Relaxed structures: HfNb2WN4

In HfNb2WN4, every Nb atom was replaced by Ti, V or Zr. Each began in the structure of HfNb2WN4, and the atoms and the lattice relaxed within its symmetry.

HfNb2WN4 (Pmm2), relaxed in r2SCAN:
{"group": "Pmm2", "cell": {"a": 2.964, "b": 5.647, "c": 5.123}, "sites": [["Hf", "1a", 0, 0, 0.833], ["N", "2g", 0, 0.261, 0.4926], ["N", "2h", 0.5, 0.2654, 0.0061], ["Nb", "1c", 0.5, 0, 0.3381], ["Nb", "1d", 0.5, 0.5, 0.666], ["W", "1b", 0, 0.5, 0.1653]]}

HfTi2WN4 (Pmm2), relaxed in PBEsol:
{"group": "Pmm2", "cell": {"a": 2.935, "b": 5.337, "c": 5.078}, "sites": [["Hf", "1a", 0, 0, 0.8287], ["N", "2g", 0, 0.256, 0.493], ["N", "2h", 0.5, 0.259, 0.0077], ["Ti", "1c", 0.5, 0, 0.3364], ["Ti", "1d", 0.5, 0.5, 0.6628], ["W", "1b", 0, 0.5, 0.1705]]}

HfV2WN4 (Pmm2), relaxed in PBEsol:
{"group": "Pmm2", "cell": {"a": 2.872, "b": 5.371, "c": 4.955}, "sites": [["Hf", "1a", 0, 0, 0.8298], ["N", "2g", 0, 0.258, 0.4927], ["N", "2h", 0.5, 0.262, 0.0055], ["V", "1c", 0.5, 0, 0.3417], ["V", "1d", 0.5, 0.5, 0.6626], ["W", "1b", 0, 0.5, 0.1695]]}

HfZr2WN4 (Pmm2), relaxed in PBEsol:
{"group": "Pmm2", "cell": {"a": 3.048, "b": 5.52, "c": 5.287}, "sites": [["Hf", "1a", 0, 0, 0.8316], ["N", "2g", 0, 0.2561, 0.4926], ["N", "2h", 0.5, 0.2593, 0.0079], ["W", "1b", 0, 0.5, 0.1678], ["Zr", "1c", 0.5, 0, 0.3334], ["Zr", "1d", 0.5, 0.5, 0.6661]]}

HfV2WN4 (Pmm2), held on the lattice of HfNb2WN4, relaxed in r2SCAN:
{"group": "Pmm2", "cell": {"a": 2.964, "b": 5.647, "c": 5.123}, "sites": [["Hf", "1a", 0, 0, 0.8281], ["N", "2g", 0, 0.2626, 0.4925], ["N", "2h", 0.5, 0.267, 0.0042], ["V", "1c", 0.5, 0, 0.3459], ["V", "1d", 0.5, 0.5, 0.6621], ["W", "1b", 0, 0.5, 0.1705]]}

HfV2WN4 (Pmm2), held on the lattice of HfNb2WN4, relaxed in PBEsol:
{"group": "Pmm2", "cell": {"a": 2.957, "b": 5.568, "c": 5.11}, "sites": [["Hf", "1a", 0, 0, 0.8292], ["N", "2g", 0, 0.2602, 0.4916], ["N", "2h", 0.5, 0.2651, 0.0057], ["V", "1c", 0.5, 0, 0.3445], ["V", "1d", 0.5, 0.5, 0.6615], ["W", "1b", 0, 0.5, 0.1703]]}
